Relaxed structures: In4Al2PSb5

In In4Al2PSb5, every Sb atom was replaced by As or Bi. Each began in the structure of In4Al2PSb5, and the atoms and the lattice relaxed within its symmetry.

In4Al2PSb5 (P3m1), relaxed in rVV10 (Quantum ESPRESSO):
{"group": "P3m1", "cell": {"a": 4.506, "c": 22.431}, "sites": [["Al", "1c", "2/3", "1/3", 0.1614], ["Al", "1c", "2/3", "1/3", 0.8258], ["In", "1b", "1/3", "2/3", 0.331], ["In", "1b", "1/3", "2/3", 0.6837], ["In", "1b", "1/3", "2/3", 0.995], ["In", "1c", "2/3", "1/3", 0.5072], ["P", "1b", "1/3", "2/3", 0.8001], ["Sb", "1b", "1/3", "2/3", 0.1234], ["Sb", "1b", "1/3", "2/3", 0.4587], ["Sb", "1c", "2/3", "1/3", 0.2823], ["Sb", "1c", "2/3", "1/3", 0.6345], ["Sb", "1c", "2/3", "1/3", 0.9466]]}

In4Al2PSb5 (P3m1), relaxed in revTPSS (VASP):
{"group": "P3m1", "cell": {"a": 4.447, "c": 22.064}, "sites": [["Al", "1c", "2/3", "1/3", 0.1612], ["Al", "1c", "2/3", "1/3", 0.8251], ["In", "1b", "1/3", "2/3", 0.3312], ["In", "1b", "1/3", "2/3", 0.6837], ["In", "1b", "1/3", "2/3", 0.9947], ["In", "1c", "2/3", "1/3", 0.5073], ["P", "1b", "1/3", "2/3", 0.8005], ["Sb", "1b", "1/3", "2/3", 0.1232], ["Sb", "1b", "1/3", "2/3", 0.4589], ["Sb", "1c", "2/3", "1/3", 0.2827], ["Sb", "1c", "2/3", "1/3", 0.6349], ["Sb", "1c", "2/3", "1/3", 0.9465]]}

In4Al2PAs5 (P3m1), relaxed in r2SCAN (our DFT code):
{"group": "P3m1", "cell": {"a": 4.178, "c": 20.698}, "sites": [["Al", "1c", "2/3", "1/3", 0.1628], ["Al", "1c", "2/3", "1/3", 0.8331], ["As", "1b", "1/3", "2/3", 0.127], ["As", "1b", "1/3", "2/3", 0.4559], ["As", "1c", "2/3", "1/3", 0.2816], ["As", "1c", "2/3", "1/3", 0.6297], ["As", "1c", "2/3", "1/3", 0.9518], ["In", "1b", "1/3", "2/3", 0.3286], ["In", "1b", "1/3", "2/3", 0.6767], ["In", "1b", "1/3", "2/3", 0.999], ["In", "1c", "2/3", "1/3", 0.5025], ["P", "1b", "1/3", "2/3", 0.8011]]}

In4Al2PAs5 (P3m1), relaxed in PBEsol (our DFT code):
{"group": "P3m1", "cell": {"a": 4.167, "c": 20.611}, "sites": [["Al", "1c", "2/3", "1/3", 0.1625], ["Al", "1c", "2/3", "1/3", 0.8325], ["As", "1b", "1/3", "2/3", 0.1268], ["As", "1b", "1/3", "2/3", 0.4561], ["As", "1c", "2/3", "1/3", 0.2818], ["As", "1c", "2/3", "1/3", 0.6299], ["As", "1c", "2/3", "1/3", 0.9518], ["In", "1b", "1/3", "2/3", 0.3287], ["In", "1b", "1/3", "2/3", 0.6769], ["In", "1b", "1/3", "2/3", 0.9988], ["In", "1c", "2/3", "1/3", 0.5026], ["P", "1b", "1/3", "2/3", 0.8012]]}

In4Al2PAs5 (P3m1), relaxed in revTPSS (VASP):
{"group": "P3m1", "cell": {"a": 4.183, "c": 20.71}, "sites": [["Al", "1c", "2/3", "1/3", 0.1624], ["Al", "1c", "2/3", "1/3", 0.8328], ["As", "1b", "1/3", "2/3", 0.127], ["As", "1b", "1/3", "2/3", 0.4557], ["As", "1c", "2/3", "1/3", 0.2812], ["As", "1c", "2/3", "1/3", 0.63], ["As", "1c", "2/3", "1/3", 0.9516], ["In", "1b", "1/3", "2/3", 0.3284], ["In", "1b", "1/3", "2/3", 0.6772], ["In", "1b", "1/3", "2/3", 0.999], ["In", "1c", "2/3", "1/3", 0.5026], ["P", "1b", "1/3", "2/3", 0.8018]]}

In4Al2PAs5 (P3m1), relaxed in HSE06 (our DFT code):
{"group": "P3m1", "cell": {"a": 4.181, "c": 20.68}, "sites": [["Al", "1c", "2/3", "1/3", 0.1628], ["Al", "1c", "2/3", "1/3", 0.8328], ["As", "1b", "1/3", "2/3", 0.1268], ["As", "1b", "1/3", "2/3", 0.456], ["As", "1c", "2/3", "1/3", 0.2819], ["As", "1c", "2/3", "1/3", 0.6299], ["As", "1c", "2/3", "1/3", 0.9519], ["In", "1b", "1/3", "2/3", 0.3286], ["In", "1b", "1/3", "2/3", 0.6767], ["In", "1b", "1/3", "2/3", 0.9987], ["In", "1c", "2/3", "1/3", 0.5025], ["P", "1b", "1/3", "2/3", 0.801]]}

In4Al2PAs5 (P3m1), relaxed in LDA (CP2K):
{"group": "P3m1", "cell": {"a": 4.139, "c": 20.486}, "sites": [["Al", "1c", "2/3", "1/3", 0.1625], ["Al", "1c", "2/3", "1/3", 0.8327], ["As", "1b", "1/3", "2/3", 0.127], ["As", "1b", "1/3", "2/3", 0.456], ["As", "1c", "2/3", "1/3", 0.2817], ["As", "1c", "2/3", "1/3", 0.6299], ["As", "1c", "2/3", "1/3", 0.9518], ["In", "1b", "1/3", "2/3", 0.3287], ["In", "1b", "1/3", "2/3", 0.6769], ["In", "1b", "1/3", "2/3", 0.999], ["In", "1c", "2/3", "1/3", 0.5026], ["P", "1b", "1/3", "2/3", 0.8012]]}

In4Al2PBi5 (P3m1), relaxed in PBEsol (our DFT code):
{"group": "P3m1", "cell": {"a": 4.545, "c": 22.583}, "sites": [["Al", "1c", "2/3", "1/3", 0.1603], ["Al", "1c", "2/3", "1/3", 0.8225], ["Bi", "1b", "1/3", "2/3", 0.1217], ["Bi", "1b", "1/3", "2/3", 0.46], ["Bi", "1c", "2/3", "1/3", 0.2825], ["Bi", "1c", "2/3", "1/3", 0.637], ["Bi", "1c", "2/3", "1/3", 0.9443], ["In", "1b", "1/3", "2/3", 0.3317], ["In", "1b", "1/3", "2/3", 0.687], ["In", "1b", "1/3", "2/3", 0.9929], ["In", "1c", "2/3", "1/3", 0.5093], ["P", "1b", "1/3", "2/3", 0.8007]]}

In4Al2PBi5 (P3m1), relaxed in rVV10 (Quantum ESPRESSO):
{"group": "P3m1", "cell": {"a": 4.627, "c": 23.076}, "sites": [["Al", "1c", "2/3", "1/3", 0.1604], ["Al", "1c", "2/3", "1/3", 0.8233], ["Bi", "1b", "1/3", "2/3", 0.1221], ["Bi", "1b", "1/3", "2/3", 0.4595], ["Bi", "1c", "2/3", "1/3", 0.282], ["Bi", "1c", "2/3", "1/3", 0.6366], ["Bi", "1c", "2/3", "1/3", 0.9445], ["In", "1b", "1/3", "2/3", 0.3315], ["In", "1b", "1/3", "2/3", 0.6869], ["In", "1b", "1/3", "2/3", 0.9934], ["In", "1c", "2/3", "1/3", 0.5091], ["P", "1b", "1/3", "2/3", 0.8005]]}

In4Al2PBi5 (P3m1), relaxed in HSE06 (our DFT code):
{"group": "P3m1", "cell": {"a": 4.559, "c": 22.64}, "sites": [["Al", "1c", "2/3", "1/3", 0.1609], ["Al", "1c", "2/3", "1/3", 0.8237], ["Bi", "1b", "1/3", "2/3", 0.1221], ["Bi", "1b", "1/3", "2/3", 0.4598], ["Bi", "1c", "2/3", "1/3", 0.2828], ["Bi", "1c", "2/3", "1/3", 0.6364], ["Bi", "1c", "2/3", "1/3", 0.9452], ["In", "1b", "1/3", "2/3", 0.3315], ["In", "1b", "1/3", "2/3", 0.686], ["In", "1b", "1/3", "2/3", 0.9932], ["In", "1c", "2/3", "1/3", 0.5084], ["P", "1b", "1/3", "2/3", 0.7999]]}

In4Al2PBi5 (P3m1), relaxed in LDA (CP2K):
{"group": "P3m1", "cell": {"a": 4.495, "c": 22.346}, "sites": [["Al", "1c", "2/3", "1/3", 0.1606], ["Al", "1c", "2/3", "1/3", 0.8233], ["Bi", "1b", "1/3", "2/3", 0.122], ["Bi", "1b", "1/3", "2/3", 0.4597], ["Bi", "1c", "2/3", "1/3", 0.2826], ["Bi", "1c", "2/3", "1/3", 0.6364], ["Bi", "1c", "2/3", "1/3", 0.945], ["In", "1b", "1/3", "2/3", 0.3316], ["In", "1b", "1/3", "2/3", 0.6861], ["In", "1b", "1/3", "2/3", 0.9934], ["In", "1c", "2/3", "1/3", 0.5088], ["P", "1b", "1/3", "2/3", 0.8003]]}

In4Al2PBi5 (P3m1), held on the lattice of In4Al2PSb5, relaxed in r2SCAN (our DFT code):
{"group": "P3m1", "cell": {"a": 4.452, "c": 22.101}, "sites": [["Al", "1c", "2/3", "1/3", 0.1599], ["Al", "1c", "2/3", "1/3", 0.8225], ["Bi", "1b", "1/3", "2/3", 0.1221], ["Bi", "1b", "1/3", "2/3", 0.4594], ["Bi", "1c", "2/3", "1/3", 0.2817], ["Bi", "1c", "2/3", "1/3", 0.6367], ["Bi", "1c", "2/3", "1/3", 0.944], ["In", "1b", "1/3", "2/3", 0.3317], ["In", "1b", "1/3", "2/3", 0.6873], ["In", "1b", "1/3", "2/3", 0.9936], ["In", "1c", "2/3", "1/3", 0.5093], ["P", "1b", "1/3", "2/3", 0.8017]]}

In4Al2PBi5 (P3m1), held on the lattice of In4Al2PSb5, relaxed in PBEsol (our DFT code):
{"group": "P3m1", "cell": {"a": 4.43, "c": 21.965}, "sites": [["Al", "1c", "2/3", "1/3", 0.1594], ["Al", "1c", "2/3", "1/3", 0.821], ["Bi", "1b", "1/3", "2/3", 0.1216], ["Bi", "1b", "1/3", "2/3", 0.4598], ["Bi", "1c", "2/3", "1/3", 0.2816], ["Bi", "1c", "2/3", "1/3", 0.6375], ["Bi", "1c", "2/3", "1/3", 0.9432], ["In", "1b", "1/3", "2/3", 0.3318], ["In", "1b", "1/3", "2/3", 0.6883], ["In", "1b", "1/3", "2/3", 0.993], ["In", "1c", "2/3", "1/3", 0.5098], ["P", "1b", "1/3", "2/3", 0.803]]}

In4Al2PBi5 (P3m1), held on the lattice of In4Al2PSb5, relaxed in revTPSS (VASP):
{"group": "P3m1", "cell": {"a": 4.447, "c": 22.064}, "sites": [["Al", "1c", "2/3", "1/3", 0.1591], ["Al", "1c", "2/3", "1/3", 0.8211], ["Bi", "1b", "1/3", "2/3", 0.1218], ["Bi", "1b", "1/3", "2/3", 0.4595], ["Bi", "1c", "2/3", "1/3", 0.281], ["Bi", "1c", "2/3", "1/3", 0.6376], ["Bi", "1c", "2/3", "1/3", 0.9431], ["In", "1b", "1/3", "2/3", 0.3315], ["In", "1b", "1/3", "2/3", 0.6887], ["In", "1b", "1/3", "2/3", 0.9931], ["In", "1c", "2/3", "1/3", 0.5099], ["P", "1b", "1/3", "2/3", 0.8034]]}

In4Al2PBi5 (P3m1), held on the lattice of In4Al2PSb5, relaxed in LDA (CP2K):
{"group": "P3m1", "cell": {"a": 4.394, "c": 21.796}, "sites": [["Al", "1c", "2/3", "1/3", 0.1598], ["Al", "1c", "2/3", "1/3", 0.8222], ["Bi", "1b", "1/3", "2/3", 0.122], ["Bi", "1b", "1/3", "2/3", 0.4595], ["Bi", "1c", "2/3", "1/3", 0.2818], ["Bi", "1c", "2/3", "1/3", 0.6367], ["Bi", "1c", "2/3", "1/3", 0.9441], ["In", "1b", "1/3", "2/3", 0.3316], ["In", "1b", "1/3", "2/3", 0.6872], ["In", "1b", "1/3", "2/3", 0.9935], ["In", "1c", "2/3", "1/3", 0.5092], ["P", "1b", "1/3", "2/3", 0.8022]]}
